Relaxed structures: ScNi2

A uniaxial stress strained ScNi2 along [001]. Positive strain is tensile. The atoms and the rest of the lattice relaxed, so that the only stress is the imposed one.

ScNi2 (Fd-3m), -2% uniaxial strain along [001], relaxed in r2SCAN:
{"group": "I4_1/amd", "origin": 2, "cell": {"a": 4.879, "c": 6.711}, "sites": [["Ni", "8d", 0, 0, 0.5], ["Sc", "4a", 0, 0.25, 0.875]]}

ScNi2 (Fd-3m), -2% uniaxial strain along [001], relaxed in PBEsol:
{"group": "I4_1/amd", "origin": 2, "cell": {"a": 4.852, "c": 6.675}, "sites": [["Ni", "8d", 0, 0, 0.5], ["Sc", "4a", 0, 0.25, 0.875]]}

ScNi2 (Fd-3m), -2% uniaxial strain along [001], relaxed in r2SCAN+rVV10:
{"group": "I4_1/amd", "origin": 2, "cell": {"a": 4.862, "c": 6.688}, "sites": [["Ni", "8d", 0, 0, 0.5], ["Sc", "4a", 0, 0.25, 0.875]]}

ScNi2 (Fd-3m), -1% uniaxial strain along [001], relaxed in r2SCAN:
{"group": "I4_1/amd", "origin": 2, "cell": {"a": 4.86, "c": 6.78}, "sites": [["Ni", "8d", 0, 0, 0.5], ["Sc", "4a", 0, 0.25, 0.875]]}

ScNi2 (Fd-3m), -1% uniaxial strain along [001], relaxed in PBEsol:
{"group": "I4_1/amd", "origin": 2, "cell": {"a": 4.834, "c": 6.743}, "sites": [["Ni", "8d", 0, 0, 0.5], ["Sc", "4a", 0, 0.25, 0.875]]}

ScNi2 (Fd-3m), -1% uniaxial strain along [001], relaxed in r2SCAN+rVV10:
{"group": "I4_1/amd", "origin": 2, "cell": {"a": 4.843, "c": 6.756}, "sites": [["Ni", "8d", 0, 0, 0.5], ["Sc", "4a", 0, 0.25, 0.875]]}

ScNi2 (Fd-3m), +1% uniaxial strain along [001], relaxed in r2SCAN:
{"group": "I4_1/amd", "origin": 2, "cell": {"a": 4.826, "c": 6.917}, "sites": [["Ni", "8d", 0, 0, 0.5], ["Sc", "4a", 0, 0.25, 0.875]]}

ScNi2 (Fd-3m), +1% uniaxial strain along [001], relaxed in PBEsol:
{"group": "I4_1/amd", "origin": 2, "cell": {"a": 4.8, "c": 6.879}, "sites": [["Ni", "8d", 0, 0, 0.5], ["Sc", "4a", 0, 0.25, 0.875]]}

ScNi2 (Fd-3m), +1% uniaxial strain along [001], relaxed in r2SCAN+rVV10:
{"group": "I4_1/amd", "origin": 2, "cell": {"a": 4.809, "c": 6.893}, "sites": [["Ni", "8d", 0, 0, 0.5], ["Sc", "4a", 0, 0.25, 0.875]]}

ScNi2 (Fd-3m), +2% uniaxial strain along [001], relaxed in r2SCAN:
{"group": "I4_1/amd", "origin": 2, "cell": {"a": 4.81, "c": 6.985}, "sites": [["Ni", "8d", 0, 0, 0.5], ["Sc", "4a", 0, 0.25, 0.875]]}

ScNi2 (Fd-3m), +2% uniaxial strain along [001], relaxed in PBEsol:
{"group": "I4_1/amd", "origin": 2, "cell": {"a": 4.784, "c": 6.948}, "sites": [["Ni", "8d", 0, 0, 0.5], ["Sc", "4a", 0, 0.25, 0.875]]}

ScNi2 (Fd-3m), +2% uniaxial strain along [001], relaxed in r2SCAN+rVV10:
{"group": "I4_1/amd", "origin": 2, "cell": {"a": 4.793, "c": 6.961}, "sites": [["Ni", "8d", 0, 0, 0.5], ["Sc", "4a", 0, 0.25, 0.875]]}

ScNi2 (Fd-3m), +2% uniaxial strain along [001], other dimensions held, relaxed in r2SCAN:
{"group": "I4_1/amd", "origin": 2, "cell": {"a": 4.842, "c": 6.985}, "sites": [["Ni", "8d", 0, 0, 0.5], ["Sc", "4a", 0, 0.25, 0.875]]}

ScNi2 (Fd-3m), +2% uniaxial strain along [001], other dimensions held, relaxed in PBEsol:
{"group": "I4_1/amd", "origin": 2, "cell": {"a": 4.816, "c": 6.948}, "sites": [["Ni", "8d", 0, 0, 0.5], ["Sc", "4a", 0, 0.25, 0.875]]}

ScNi2 (Fd-3m), +2% uniaxial strain along [001], other dimensions held, relaxed in r2SCAN+rVV10:
{"group": "I4_1/amd", "origin": 2, "cell": {"a": 4.826, "c": 6.961}, "sites": [["Ni", "8d", 0, 0, 0.5], ["Sc", "4a", 0, 0.25, 0.875]]}
